Relaxed structures: TaIr3

In TaIr3, one Ir atom in 24 was replaced by Rh, Pd or In. All runs used one cell of 32 atoms, in which the atoms and the lattice relaxed.

Rh substituting for Ir in TaIr3 (Pm-3m), 1 in 24, relaxed in r2SCAN:
{"group": "P4/mmm", "cell": {"a": 7.796, "c": 7.79}, "sites": [["Ir", "1b", 0, 0, 0.5], ["Ir", "1c", 0.5, 0.5, 0], ["Ir", "1d", 0.5, 0.5, 0.5], ["Ir", "2e", 0, 0.5, 0.5], ["Ir", "2f", 0, 0.5, 0], ["Ir", "8s", 0, 0.2498, 0.25], ["Ir", "8t", 0.2501, 0.5, 0.2499], ["Rh", "1a", 0, 0, 0], ["Ta", "4j", 0.2497, 0.2497, 0], ["Ta", "4k", 0.25, 0.25, 0.5]]}

Rh substituting for Ir in TaIr3 (Pm-3m), 1 in 24, relaxed in PBEsol:
{"group": "P4/mmm", "cell": {"a": 7.765, "c": 7.761}, "sites": [["Ir", "1b", 0, 0, 0.5], ["Ir", "1c", 0.5, 0.5, 0], ["Ir", "1d", 0.5, 0.5, 0.5], ["Ir", "2e", 0, 0.5, 0.5], ["Ir", "2f", 0, 0.5, 0], ["Ir", "8s", 0, 0.2498, 0.25], ["Ir", "8t", 0.2501, 0.5, 0.2499], ["Rh", "1a", 0, 0, 0], ["Ta", "4j", 0.2496, 0.2496, 0], ["Ta", "4k", 0.25, 0.25, 0.5]]}

Rh substituting for Ir in TaIr3 (Pm-3m), 1 in 24, relaxed in r2SCAN+SOC:
{"group": "P4/mmm", "cell": {"a": 7.794, "c": 7.79}, "sites": [["Ir", "1b", 0, 0, 0.5], ["Ir", "1c", 0.5, 0.5, 0], ["Ir", "1d", 0.5, 0.5, 0.5], ["Ir", "2e", 0, 0.5, 0.5], ["Ir", "2f", 0, 0.5, 0], ["Ir", "8s", 0, 0.2498, 0.2499], ["Ir", "8t", 0.2501, 0.5, 0.2499], ["Rh", "1a", 0, 0, 0], ["Ta", "4j", 0.2498, 0.2498, 0], ["Ta", "4k", 0.25, 0.25, 0.5]]}

Pd substituting for Ir in TaIr3 (Pm-3m), 1 in 24, relaxed in r2SCAN:
{"group": "P4/mmm", "cell": {"a": 7.81, "c": 7.777}, "sites": [["Ir", "1b", 0, 0, 0.5], ["Ir", "1c", 0.5, 0.5, 0], ["Ir", "1d", 0.5, 0.5, 0.5], ["Ir", "2e", 0, 0.5, 0.5], ["Ir", "2f", 0, 0.5, 0], ["Ir", "8s", 0, 0.2504, 0.2509], ["Ir", "8t", 0.2504, 0.5, 0.2499], ["Pd", "1a", 0, 0, 0], ["Ta", "4j", 0.252, 0.252, 0], ["Ta", "4k", 0.2499, 0.2499, 0.5]]}

Pd substituting for Ir in TaIr3 (Pm-3m), 1 in 24, relaxed in PBEsol:
{"group": "P4/mmm", "cell": {"a": 7.778, "c": 7.75}, "sites": [["Ir", "1b", 0, 0, 0.5], ["Ir", "1c", 0.5, 0.5, 0], ["Ir", "1d", 0.5, 0.5, 0.5], ["Ir", "2e", 0, 0.5, 0.5], ["Ir", "2f", 0, 0.5, 0], ["Ir", "8s", 0, 0.2504, 0.2508], ["Ir", "8t", 0.2504, 0.5, 0.2499], ["Pd", "1a", 0, 0, 0], ["Ta", "4j", 0.2518, 0.2518, 0], ["Ta", "4k", 0.2499, 0.2499, 0.5]]}

Pd substituting for Ir in TaIr3 (Pm-3m), 1 in 24, relaxed in r2SCAN+SOC:
{"group": "P4/mmm", "cell": {"a": 7.807, "c": 7.779}, "sites": [["Ir", "1b", 0, 0, 0.5], ["Ir", "1c", 0.5, 0.5, 0], ["Ir", "1d", 0.5, 0.5, 0.5], ["Ir", "2e", 0, 0.5, 0.5], ["Ir", "2f", 0, 0.5, 0], ["Ir", "8s", 0, 0.2503, 0.2508], ["Ir", "8t", 0.2504, 0.5, 0.2499], ["Pd", "1a", 0, 0, 0], ["Ta", "4j", 0.252, 0.252, 0], ["Ta", "4k", 0.2499, 0.2499, 0.5]]}

In substituting for Ir in TaIr3 (Pm-3m), 1 in 24, relaxed in r2SCAN:
{"group": "P4/mmm", "cell": {"a": 7.855, "c": 7.771}, "sites": [["In", "1a", 0, 0, 0], ["Ir", "1b", 0, 0, 0.5], ["Ir", "1c", 0.5, 0.5, 0], ["Ir", "1d", 0.5, 0.5, 0.5], ["Ir", "2e", 0, 0.5, 0.5], ["Ir", "2f", 0, 0.5, 0], ["Ir", "8s", 0, 0.2534, 0.2529], ["Ir", "8t", 0.2505, 0.5, 0.2504], ["Ta", "4j", 0.2586, 0.2586, 0], ["Ta", "4k", 0.2492, 0.2492, 0.5]]}

In substituting for Ir in TaIr3 (Pm-3m), 1 in 24, relaxed in PBEsol:
{"group": "P4/mmm", "cell": {"a": 7.821, "c": 7.746}, "sites": [["In", "1a", 0, 0, 0], ["Ir", "1b", 0, 0, 0.5], ["Ir", "1c", 0.5, 0.5, 0], ["Ir", "1d", 0.5, 0.5, 0.5], ["Ir", "2e", 0, 0.5, 0.5], ["Ir", "2f", 0, 0.5, 0], ["Ir", "8s", 0, 0.2535, 0.2529], ["Ir", "8t", 0.2504, 0.5, 0.2503], ["Ta", "4j", 0.2582, 0.2582, 0], ["Ta", "4k", 0.2493, 0.2493, 0.5]]}

In substituting for Ir in TaIr3 (Pm-3m), 1 in 24, relaxed in r2SCAN+SOC:
{"group": "P4/mmm", "cell": {"a": 7.853, "c": 7.772}, "sites": [["In", "1a", 0, 0, 0], ["Ir", "1b", 0, 0, 0.5], ["Ir", "1c", 0.5, 0.5, 0], ["Ir", "1d", 0.5, 0.5, 0.5], ["Ir", "2e", 0, 0.5, 0.5], ["Ir", "2f", 0, 0.5, 0], ["Ir", "8s", 0, 0.2533, 0.2529], ["Ir", "8t", 0.2505, 0.5, 0.2505], ["Ta", "4j", 0.2585, 0.2585, 0], ["Ta", "4k", 0.2493, 0.2493, 0.5]]}
